Relaxed structures: Ba3CaHf2O8

In Ba3CaHf2O8, every O atom was replaced by S or Se. Each began in the structure of Ba3CaHf2O8, and the atoms and the lattice relaxed within its symmetry.

Ba3CaHf2S8 (P-3m1), unstable to distortion according to a learned potential, relaxed in PBEsol (GPAW):
{"group": "P-3m1", "cell": {"a": 7.158, "c": 9.043}, "sites": [["Ba", "1a", 0, 0, 0], ["Ba", "2d", "1/3", "2/3", 0.3862], ["Ca", "1b", 0, 0, 0.5], ["Hf", "2d", "1/3", "2/3", 0.8066], ["S", "2d", "1/3", "2/3", 0.0637], ["S", "6i", 0.1626, 0.3251, 0.6923]]}

Ba3CaHf2S8 (P-3m1), unstable to distortion according to a learned potential, relaxed in r2SCAN (VASP):
{"group": "P-3m1", "cell": {"a": 7.261, "c": 9.092}, "sites": [["Ba", "1a", 0, 0, 0], ["Ba", "2d", "1/3", "2/3", 0.3821], ["Ca", "1b", 0, 0, 0.5], ["Hf", "2d", "1/3", "2/3", 0.8038], ["S", "2d", "1/3", "2/3", 0.0593], ["S", "6i", 0.1642, 0.3284, 0.6916]]}

Ba3CaHf2Se8 (P-3m1), unstable to distortion according to a learned potential, relaxed in PBEsol (GPAW):
{"group": "P-3m1", "cell": {"a": 7.475, "c": 9.36}, "sites": [["Ba", "1a", 0, 0, 0], ["Ba", "2d", "1/3", "2/3", 0.3936], ["Ca", "1b", 0, 0, 0.5], ["Hf", "2d", "1/3", "2/3", 0.8088], ["Se", "2d", "1/3", "2/3", 0.0688], ["Se", "6i", 0.1615, 0.323, 0.6936]]}

Ba3CaHf2Se8 (P-3m1), unstable to distortion according to a learned potential, relaxed in r2SCAN (VASP):
{"group": "P-3m1", "cell": {"a": 7.595, "c": 9.411}, "sites": [["Ba", "1a", 0, 0, 0], ["Ba", "2d", "1/3", "2/3", 0.3888], ["Ca", "1b", 0, 0, 0.5], ["Hf", "2d", "1/3", "2/3", 0.8055], ["Se", "2d", "1/3", "2/3", 0.0639], ["Se", "6i", 0.1633, 0.3265, 0.6925]]}
